Crystal record: Ni7Sb (P-6m2)

Ni7Sb was built from Ni7Sn (P-6m2) by replacing Sn by Sb.

Structure relaxed by PBEsol in the program VASP. Relaxed separately: the machine-learned potential SevenNet-0.

Computing times, on virtual CPUs of a shared Intel Xeon server
Method | k-points | One run
PBEsol (VASP) | 8×8×9 | not given
SevenNet-0 | n/a | under 1 s on 1 CPU
PBEsol+DMFT (w2dynamics) | 12×12×12 | 15 min on 8 CPUs
One run is the wall time to compute the 8-atom cell from scratch, at fixed geometry with those k-points, plus any analysis of its bands, orbitals and charges, which differs between methods. DMFT's k-points and times are for primitive cells, which can have fewer atoms, and one run covers its bands and all the iterations of its loop.

The anisotropy is the energy with the spins across an axis, as a mean over such directions, less that with them along it. Here that axis is the crystal's main axis of symmetry. It is the spin-orbit part alone, with no dipolar or shape energy, for a perfectly ordered crystal at 0 K, from the magnetic force theorem on a finer k-mesh than the one listed (in the first method, 15×15×16). In tests on 17 metals, PBEsol gave the measured sign for 16, but came within a factor of two for only 10. Bulk Ni7Sb was computed with parallel spins. At its relaxed geometry under PBEsol, the lower of two antiparallel starts ends about 15 meV per magnetic atom higher, and no other order was tried.

The crystal is hexagonal (P-6m2). Its primitive cell in POSCAR format:
Ni7Sb
1.0
5.0623 0 0
-2.5311 4.384 0
0 0 4.1175
Ni Sb
7 1
Direct
0 0 0
0.5073 0.4927 0
0.9855 0.4927 0
0.5073 0.0145 0
0.8352 0.1648 0.5
0.3297 0.1648 0.5
0.8352 0.6703 0.5
0.3333 0.6667 0.5

Property | PBEsol | SevenNet-0
Formation energy (eV/atom) | −0.053 | −0.048
Spin moment per atom (μB) | 0.22 | n/a
Volume per atom (Å³) | 11.42 | 11.79
Magnetocrystalline anisotropy (positive for an easy axis), in meV/atom | 0.001 | n/a

It has no band gap in PBEsol, and the states at the Fermi level are mainly Ni d. The hybrid HSE06 in the program VASP has no result, as it failed a test of convergence. Dynamical mean-field theory (PBEsol+DMFT in w2dynamics; U = 8.5 eV and J = 0.93 eV on Ni d; a static U of 2 eV on Sb p) describes the paramagnet at 600 K. Such results depend on U and J, and some true Mott insulators stay metals. The paramagnet is a Fermi liquid. It has a mass enhancement of 2.0 and no large unscreened d moment.

At 0 K, SevenNet-0 finds no imaginary vibration in a supercell of 64 atoms.